Relaxed structures: RhSn2

In RhSn2, one Sn atom in 16 was replaced by Ga, In or Bi. All runs used one cell of 24 atoms, in which the atoms and the lattice relaxed.

Ga substituting for Sn in RhSn2 (I4/mcm), 1 in 16, relaxed in r2SCAN:
{"group": "Imm2", "cell": {"a": 9.081, "b": 11.334, "c": 9.069}, "sites": [["Ga", "2b", 0, 0.5, 0.1666], ["Rh", "8e", 0.2479, 0.3757, 0.2491], ["Rh", "8e", 0.2497, 0.3749, 0.7492], ["Sn", "2a", 0, 0, 0.1633], ["Sn", "2a", 0, 0, 0.8373], ["Sn", "2b", 0, 0.5, 0.8494], ["Sn", "4c", 0.1611, 0.5, 0.4987], ["Sn", "4c", 0.1641, 0, 0.5009], ["Sn", "4d", 0, 0.2506, 0.6613], ["Sn", "4d", 0, 0.2541, 0.3349], ["Sn", "8e", 0.1618, 0.2512, 0.9996]]}

Ga substituting for Sn in RhSn2 (I4/mcm), 1 in 16, relaxed in PBEsol:
{"group": "Imm2", "cell": {"a": 9.041, "b": 11.246, "c": 9.028}, "sites": [["Ga", "2b", 0, 0.5, 0.1673], ["Rh", "8e", 0.2477, 0.3758, 0.249], ["Rh", "8e", 0.2497, 0.3749, 0.7492], ["Sn", "2a", 0, 0, 0.1629], ["Sn", "2a", 0, 0, 0.8374], ["Sn", "2b", 0, 0.5, 0.8495], ["Sn", "4c", 0.1609, 0.5, 0.4989], ["Sn", "4c", 0.1637, 0, 0.5007], ["Sn", "4d", 0, 0.2505, 0.6612], ["Sn", "4d", 0, 0.2537, 0.3353], ["Sn", "8e", 0.1616, 0.251, 0.9995]]}

Ga substituting for Sn in RhSn2 (I4/mcm), 1 in 16, relaxed in HSE06:
{"group": "Imm2", "cell": {"a": 9.056, "b": 11.244, "c": 9.042}, "sites": [["Ga", "2b", 0, 0.5, 0.1669], ["Rh", "8e", 0.2485, 0.3754, 0.2494], ["Rh", "8e", 0.2498, 0.3749, 0.7491], ["Sn", "2a", 0, 0, 0.1635], ["Sn", "2a", 0, 0, 0.8371], ["Sn", "2b", 0, 0.5, 0.8478], ["Sn", "4c", 0.1616, 0.5, 0.4985], ["Sn", "4c", 0.1643, 0, 0.501], ["Sn", "4d", 0, 0.2507, 0.6615], ["Sn", "4d", 0, 0.254, 0.3347], ["Sn", "8e", 0.162, 0.2514, 0.9998]]}

In substituting for Sn in RhSn2 (I4/mcm), 1 in 16, relaxed in r2SCAN:
{"group": "Imm2", "cell": {"a": 9.133, "b": 11.368, "c": 9.098}, "sites": [["In", "2b", 0, 0.5, 0.1652], ["Rh", "8e", 0.2456, 0.1261, 0.7519], ["Rh", "8e", 0.2488, 0.1248, 0.2482], ["Sn", "2a", 0, 0, 0.1626], ["Sn", "2a", 0, 0, 0.8388], ["Sn", "2b", 0, 0.5, 0.838], ["Sn", "4c", 0.1627, 0.5, 0.4984], ["Sn", "4c", 0.1633, 0, 0.501], ["Sn", "4d", 0, 0.2512, 0.661], ["Sn", "4d", 0, 0.2521, 0.3361], ["Sn", "8e", 0.1618, 0.2524, 0.0005]]}

In substituting for Sn in RhSn2 (I4/mcm), 1 in 16, relaxed in PBEsol:
{"group": "Imm2", "cell": {"a": 9.092, "b": 11.278, "c": 9.055}, "sites": [["In", "2b", 0, 0.5, 0.1648], ["Rh", "8e", 0.2462, 0.1259, 0.7516], ["Rh", "8e", 0.2489, 0.1248, 0.2485], ["Sn", "2a", 0, 0, 0.1624], ["Sn", "2a", 0, 0, 0.8388], ["Sn", "2b", 0, 0.5, 0.8385], ["Sn", "4c", 0.1624, 0.5, 0.4986], ["Sn", "4c", 0.1629, 0, 0.5008], ["Sn", "4d", 0, 0.251, 0.661], ["Sn", "4d", 0, 0.252, 0.3364], ["Sn", "8e", 0.1616, 0.252, 0.0004]]}

In substituting for Sn in RhSn2 (I4/mcm), 1 in 16, relaxed in HSE06:
{"group": "Imm2", "cell": {"a": 9.103, "b": 11.282, "c": 9.07}, "sites": [["In", "2b", 0, 0.5, 0.1651], ["Rh", "8e", 0.2456, 0.1262, 0.752], ["Rh", "8e", 0.2488, 0.1248, 0.2483], ["Sn", "2a", 0, 0, 0.1628], ["Sn", "2a", 0, 0, 0.8385], ["Sn", "2b", 0, 0.5, 0.837], ["Sn", "4c", 0.1631, 0.5, 0.4984], ["Sn", "4c", 0.1636, 0, 0.501], ["Sn", "4d", 0, 0.2509, 0.6613], ["Sn", "4d", 0, 0.252, 0.336], ["Sn", "8e", 0.162, 0.2522, 0.0005]]}

Bi substituting for Sn in RhSn2 (I4/mcm), 1 in 16, relaxed in r2SCAN:
{"group": "Imm2", "cell": {"a": 9.123, "b": 11.506, "c": 9.109}, "sites": [["Bi", "2b", 0, 0.5, 0.1594], ["Rh", "8e", 0.244, 0.1262, 0.7517], ["Rh", "8e", 0.2497, 0.3752, 0.7503], ["Sn", "2a", 0, 0, 0.1631], ["Sn", "2a", 0, 0, 0.8396], ["Sn", "2b", 0, 0.5, 0.8256], ["Sn", "4c", 0.1612, 0, 0.4995], ["Sn", "4c", 0.1647, 0.5, 0.4997], ["Sn", "4d", 0, 0.2474, 0.338], ["Sn", "4d", 0, 0.2496, 0.6622], ["Sn", "8e", 0.1629, 0.2501, 0.0014]]}

Bi substituting for Sn in RhSn2 (I4/mcm), 1 in 16, relaxed in PBEsol:
{"group": "Imm2", "cell": {"a": 9.084, "b": 11.399, "c": 9.068}, "sites": [["Bi", "2b", 0, 0.5, 0.1594], ["Rh", "8e", 0.2442, 0.1261, 0.7515], ["Rh", "8e", 0.2496, 0.3752, 0.7503], ["Sn", "2a", 0, 0, 0.1628], ["Sn", "2a", 0, 0, 0.8399], ["Sn", "2b", 0, 0.5, 0.8269], ["Sn", "4c", 0.1609, 0, 0.4997], ["Sn", "4c", 0.1642, 0.5, 0.4996], ["Sn", "4d", 0, 0.2478, 0.3382], ["Sn", "4d", 0, 0.2498, 0.6617], ["Sn", "8e", 0.1624, 0.2502, 0.0013]]}

Bi substituting for Sn in RhSn2 (I4/mcm), 1 in 16, relaxed in HSE06:
{"group": "Imm2", "cell": {"a": 9.083, "b": 11.428, "c": 9.072}, "sites": [["Bi", "2b", 0, 0.5, 0.1596], ["Rh", "8e", 0.2443, 0.126, 0.7514], ["Rh", "8e", 0.2497, 0.3752, 0.7504], ["Sn", "2a", 0, 0, 0.163], ["Sn", "2a", 0, 0, 0.8395], ["Sn", "2b", 0, 0.5, 0.8265], ["Sn", "4c", 0.1612, 0, 0.4997], ["Sn", "4c", 0.1646, 0.5, 0.4998], ["Sn", "4d", 0, 0.2476, 0.3382], ["Sn", "4d", 0, 0.2495, 0.6622], ["Sn", "8e", 0.1627, 0.25, 0.0011]]}
